Relaxed structures: KCrAs2S7

Biaxial strain was applied to KCrAs2S7 in the (001) plane. Positive strain is tensile. Indices refer to the conventional cell of the ordered crystal (C2). The atoms and the rest of the lattice relaxed, so that the only stress is the imposed one.

KCrAs2S7 (C2), +0.8% biaxial strain in the (001) plane, spin-polarized, relaxed in PBEsol (VASP):
{"group": "C2", "cell": {"a": 8.931, "b": 9.876, "c": 6.308, "beta": 98.4}, "sites": [["As", "4c", 0.206, 0.1571, 0.0724], ["Cr", "2a", 0, 0.502, 0], ["K", "2b", 0, 0.8853, 0.5], ["S", "2a", 0, 0.0185, 0], ["S", "4c", 0.1464, 0.5251, 0.7156], ["S", "4c", 0.1531, 0.3445, 0.2238], ["S", "4c", 0.166, 0.6626, 0.1948]]}

KCrAs2S7 (C2), +1.6% biaxial strain in the (001) plane, spin-polarized, relaxed in PBEsol (VASP):
{"group": "C2", "cell": {"a": 9.001, "b": 9.954, "c": 6.283, "beta": 98.72}, "sites": [["As", "4c", 0.2066, 0.1575, 0.0713], ["Cr", "2a", 0, 0.5019, 0], ["K", "2b", 0, 0.8821, 0.5], ["S", "2a", 0, 0.0214, 0], ["S", "4c", 0.1457, 0.5266, 0.7156], ["S", "4c", 0.1556, 0.3449, 0.2212], ["S", "4c", 0.166, 0.6606, 0.1965]]}

KCrAs2S7 (C2), +2.4% biaxial strain in the (001) plane, spin-polarized, relaxed in PBEsol (VASP):
{"group": "C2", "cell": {"a": 9.072, "b": 10.033, "c": 6.262, "beta": 99.04}, "sites": [["As", "4c", 0.2071, 0.1579, 0.0701], ["Cr", "2a", 0, 0.502, 0], ["K", "2b", 0, 0.8785, 0.5], ["S", "2a", 0, 0.0242, 0], ["S", "4c", 0.1448, 0.5282, 0.7156], ["S", "4c", 0.158, 0.3452, 0.2184], ["S", "4c", 0.1662, 0.6585, 0.1981]]}

KCrAs2S7 (C2), +2.4% biaxial strain in the (001) plane, other dimensions held, spin-polarized, relaxed in PBEsol (VASP):
{"group": "C2", "cell": {"a": 9.072, "b": 10.033, "c": 6.336, "beta": 98.26}, "sites": [["As", "4c", 0.2067, 0.1579, 0.0695], ["Cr", "2a", 0, 0.5018, 0], ["K", "2b", 0, 0.8767, 0.5], ["S", "2a", 0, 0.0244, 0], ["S", "4c", 0.147, 0.5287, 0.7184], ["S", "4c", 0.1577, 0.346, 0.2148], ["S", "4c", 0.1641, 0.6582, 0.1952]]}
